Relaxed structures: RhCo

In RhCo, one Co atom in 16 was replaced by Ni or Cu. All runs used one cell of 32 atoms, in which the atoms and the lattice relaxed.

Ni substituting for Co in RhCo (R-3m), 1 in 16, spin-polarized, relaxed in PBEsol (VASP):
{"group": "R-3m", "cell": {"a": 10.414, "c": 12.49}, "sites": [["Co", "9e", 0, 0.5, 0], ["Co", "18f", 0, 0.2503, 0], ["Co", "18h", 0.0835, 0.1669, 0.6667], ["Ni", "3a", 0, 0, 0], ["Rh", "3b", 0, 0, 0.5], ["Rh", "9d", 0, 0.5, 0.5], ["Rh", "18g", 0, 0.25, 0.5], ["Rh", "18h", 0.0833, 0.1667, 0.1669]]}

Cu substituting for Co in RhCo (R-3m), 1 in 16, spin-polarized, relaxed in PBEsol (VASP):
{"group": "R-3m", "cell": {"a": 10.424, "c": 12.498}, "sites": [["Co", "9e", 0, 0.5, 0], ["Co", "18f", 0, 0.2525, 0], ["Co", "18h", 0.0833, 0.1667, 0.6668], ["Cu", "3a", 0, 0, 0], ["Rh", "3b", 0, 0, 0.5], ["Rh", "9d", 0, 0.5, 0.5], ["Rh", "18g", 0, 0.2499, 0.5], ["Rh", "18h", 0.0838, 0.1675, 0.1677]]}
